Relaxed structures: BaBiAsO6

In BaBiAsO6, every As atom was replaced by P or Sb. Each began in the structure of BaBiAsO6, and the atoms and the lattice relaxed within its symmetry.

BaBiAsO6 (P312), relaxed in PBEsol (VASP):
{"group": "P312", "cell": {"a": 5.295, "c": 5.725}, "sites": [["As", "1b", 0, 0, 0.5], ["Ba", "1c", "1/3", "2/3", 0], ["Bi", "1f", "2/3", "1/3", 0.5], ["O", "6l", 0.2981, 0.0309, 0.6941]]}

BaBiAsO6 (P312), relaxed in HSE06 (VASP):
{"group": "P312", "cell": {"a": 5.26, "c": 5.779}, "sites": [["As", "1b", 0, 0, 0.5], ["Ba", "1c", "1/3", "2/3", 0], ["Bi", "1f", "2/3", "1/3", 0.5], ["O", "6l", 0.2991, 0.0322, 0.6883]]}

BaBiAsO6 (P312), relaxed in PBEsol+D3(BJ) (SIESTA):
{"group": "P312", "cell": {"a": 5.34, "c": 5.65}, "sites": [["As", "1b", 0, 0, 0.5], ["Ba", "1c", "1/3", "2/3", 0], ["Bi", "1f", "2/3", "1/3", 0.5], ["O", "6l", 0.2974, 0.0326, 0.7018]]}

BaBiPO6 (P312), relaxed in PBEsol (VASP):
{"group": "P312", "cell": {"a": 5.162, "c": 5.664}, "sites": [["Ba", "1c", "1/3", "2/3", 0], ["Bi", "1f", "2/3", "1/3", 0.5], ["O", "6l", 0.2785, 0.0203, 0.6845], ["P", "1b", 0, 0, 0.5]]}

BaBiPO6 (P312), relaxed in HSE06 (VASP):
{"group": "P312", "cell": {"a": 5.125, "c": 5.724}, "sites": [["Ba", "1c", "1/3", "2/3", 0], ["Bi", "1f", "2/3", "1/3", 0.5], ["O", "6l", 0.281, 0.0225, 0.6795], ["P", "1b", 0, 0, 0.5]]}

BaBiPO6 (P312), relaxed in PBEsol+D3(BJ) (SIESTA):
{"group": "P312", "cell": {"a": 5.199, "c": 5.592}, "sites": [["Ba", "1c", "1/3", "2/3", 0], ["Bi", "1f", "2/3", "1/3", 0.5], ["O", "6l", 0.2756, 0.019, 0.6898], ["P", "1b", 0, 0, 0.5]]}

BaBiSbO6 (P312), relaxed in PBEsol (VASP):
{"group": "P312", "cell": {"a": 5.477, "c": 5.729}, "sites": [["Ba", "1c", "1/3", "2/3", 0], ["Bi", "1f", "2/3", "1/3", 0.5], ["O", "6l", 0.3186, 0.0404, 0.7026], ["Sb", "1b", 0, 0, 0.5]]}

BaBiSbO6 (P312), relaxed in HSE06 (VASP):
{"group": "P312", "cell": {"a": 5.455, "c": 5.784}, "sites": [["Ba", "1c", "1/3", "2/3", 0], ["Bi", "1f", "2/3", "1/3", 0.5], ["O", "6l", 0.3199, 0.0422, 0.697], ["Sb", "1b", 0, 0, 0.5]]}

BaBiSbO6 (P312), relaxed in PBEsol+D3(BJ) (SIESTA):
{"group": "P312", "cell": {"a": 5.533, "c": 5.626}, "sites": [["Ba", "1c", "1/3", "2/3", 0], ["Bi", "1f", "2/3", "1/3", 0.5], ["O", "6l", 0.3181, 0.0438, 0.712], ["Sb", "1b", 0, 0, 0.5]]}

BaBiSbO6 (P312), held on the lattice of BaBiAsO6, relaxed in r2SCAN (VASP):
{"group": "P312", "cell": {"a": 5.286, "c": 5.775}, "sites": [["Ba", "1c", "1/3", "2/3", 0], ["Bi", "1f", "2/3", "1/3", 0.5], ["O", "6l", 0.3185, 0.036, 0.7016], ["Sb", "1b", 0, 0, 0.5]]}

BaBiSbO6 (P312), held on the lattice of BaBiAsO6, relaxed in PBEsol (VASP):
{"group": "P312", "cell": {"a": 5.295, "c": 5.725}, "sites": [["Ba", "1c", "1/3", "2/3", 0], ["Bi", "1f", "2/3", "1/3", 0.5], ["O", "6l", 0.3191, 0.0358, 0.7053], ["Sb", "1b", 0, 0, 0.5]]}

BaBiSbO6 (P312), held on the lattice of BaBiAsO6, relaxed in HSE06 (VASP):
{"group": "P312", "cell": {"a": 5.26, "c": 5.779}, "sites": [["Ba", "1c", "1/3", "2/3", 0], ["Bi", "1f", "2/3", "1/3", 0.5], ["O", "6l", 0.3203, 0.0363, 0.6997], ["Sb", "1b", 0, 0, 0.5]]}

BaBiSbO6 (P312), held on the lattice of BaBiAsO6, relaxed in PBEsol+D3(BJ) (SIESTA):
{"group": "P312", "cell": {"a": 5.34, "c": 5.65}, "sites": [["Ba", "1c", "1/3", "2/3", 0], ["Bi", "1f", "2/3", "1/3", 0.5], ["O", "6l", 0.3184, 0.0398, 0.7139], ["Sb", "1b", 0, 0, 0.5]]}
